YGaI4 (C2/m)

The starting structure is a calculated one from the Alexandria database (agm005740900).

How was it computed?
Our DFT code relaxed the cell in r2SCAN+rVV10, with our DFT code's soft PAW datasets, plane waves to 500 eV, Gaussian smearing of 0.02 eV. That geometry also served for the hybrid HSE06 (VASP) and TASK (VASP). A copy was also relaxed with rVV10 (our DFT code).

Computing times, on virtual CPUs of a shared AMD EPYC server
Method | k-points | One run
r2SCAN+rVV10 (our DFT code) | 6×4×6 | 54 s on 1 CPU
r2SCAN+rVV10 (VASP) | 6×4×6 | not given
rVV10 (our DFT code) | 6×4×6 | 46 s on 1 CPU
r2SCAN (VASP) | 6×4×6 | not given
TASK (VASP) | 6×4×6 | not given
HISS (our DFT code) | 4×2×4 | 79 s on 1 CPU
HSE06 (VASP) | 4×2×4 | not given
One run is the wall time to compute the 6-atom cell from scratch, at fixed geometry with those k-points, plus any analysis of its bands, orbitals and charges, which differs between methods. Semilocal runs correct the energies, forces and stresses of HISS (our DFT code) and HSE06 (VASP) for a coarse k-mesh, and a single run's time leaves them out.

Spin-orbit coupling is left out of the properties listed below, though the crystal holds I. The formation energy's elemental references include the I2 molecule. TASK is a meta-GGA for band gaps, whose exchange depends strongly on the kinetic energy density, with LDA correlation. The HSE06 k-mesh is coarse, which can put its gap about 0.05 eV off.

Where are the atoms?
Monoclinic, C2/m (No. 12), with a = 15.620 Å, b = 4.401 Å, c = 7.963 Å, β = 119.0°
Ga 2d (0, 1/2, 1/2)
Y 2a (0, 0, 0)
I 4i (0.1259, 0, 0.816), 4i (0.6288, 0, 0.277)

Y has 6 I at 2.97 to 3.08 Å; Ga has 6 I at 3.20 to 3.26 Å.

What is known of its stability?
At 0 K, rVV10 finds no imaginary vibration at the zone centre.

What does the calculation predict?
Property | r2SCAN+rVV10 | HSE06 | rVV10 | TASK
Band gap (eV) | 1.37 | 1.84 | 1.17 | 2.14
Formation energy (eV/atom) | −1.431 | n/a | −1.418 | n/a
Volume per atom (Å³) | 39.90 | n/a | 40.25 | n/a
Bulk modulus (GPa) | n/a | n/a | 15 | n/a
Harmonic-mean hole mass (m_e) | 0.51 | 0.50 | 0.50 | 0.56
Shear modulus (GPa) | n/a | n/a | 8 | n/a

In r2SCAN+rVV10 the gap is nearly direct; the valence edge is mainly I p and Ga s; the conduction edge is mainly Y d. Local-orbital LDA in the program SIESTA disagrees on the volume per atom, giving 36.47 Å³.